Relaxed structures: MgLa2TiO6

A uniaxial stress strained MgLa2TiO6 along [100]. Positive strain is tensile. The atoms and the rest of the lattice relaxed, so that the only stress is the imposed one.

MgLa2TiO6 (P21/c), +1% uniaxial strain along [100], relaxed in PBE (Quantum ESPRESSO):
{"group": "P2_1/c", "cell": {"a": 5.633, "b": 5.632, "c": 9.686, "beta": 125.46}, "sites": [["La", "4e", 0.2565, 0.0368, 0.2493], ["Mg", "2c", 0, 0, 0.5], ["O", "4e", 0.1737, 0.0219, 0.7576], ["O", "4e", 0.2648, 0.7044, 0.5433], ["O", "4e", 0.3421, 0.2185, 0.5456], ["Ti", "2b", 0.5, 0, 0]]}

MgLa2TiO6 (P21/c), +2% uniaxial strain along [100], relaxed in PBE (Quantum ESPRESSO):
{"group": "P2_1/c", "cell": {"a": 5.689, "b": 5.616, "c": 9.698, "beta": 125.79}, "sites": [["La", "4e", 0.2555, 0.0349, 0.2493], ["Mg", "2c", 0, 0, 0.5], ["O", "4e", 0.1725, 0.0216, 0.7574], ["O", "4e", 0.2674, 0.7053, 0.5439], ["O", "4e", 0.342, 0.2188, 0.5458], ["Ti", "2b", 0.5, 0, 0]]}

MgLa2TiO6 (P21/c), +3% uniaxial strain along [100], relaxed in PBE (Quantum ESPRESSO):
{"group": "P2_1/c", "cell": {"a": 5.745, "b": 5.6, "c": 9.71, "beta": 126.12}, "sites": [["La", "4e", 0.2546, 0.0333, 0.2494], ["Mg", "2c", 0, 0, 0.5], ["O", "4e", 0.1715, 0.0214, 0.7572], ["O", "4e", 0.2696, 0.7059, 0.5444], ["O", "4e", 0.3421, 0.2189, 0.5459], ["Ti", "2b", 0.5, 0, 0]]}

MgLa2TiO6 (P21/c), +3% uniaxial strain along [100], other dimensions held, relaxed in PBE (Quantum ESPRESSO):
{"group": "P2_1/c", "cell": {"a": 5.745, "b": 5.649, "c": 9.771, "beta": 125.91}, "sites": [["La", "4e", 0.2557, 0.0362, 0.2494], ["Mg", "2c", 0, 0, 0.5], ["O", "4e", 0.1714, 0.0237, 0.758], ["O", "4e", 0.2683, 0.7034, 0.5447], ["O", "4e", 0.3453, 0.2181, 0.5468], ["Ti", "2b", 0.5, 0, 0]]}
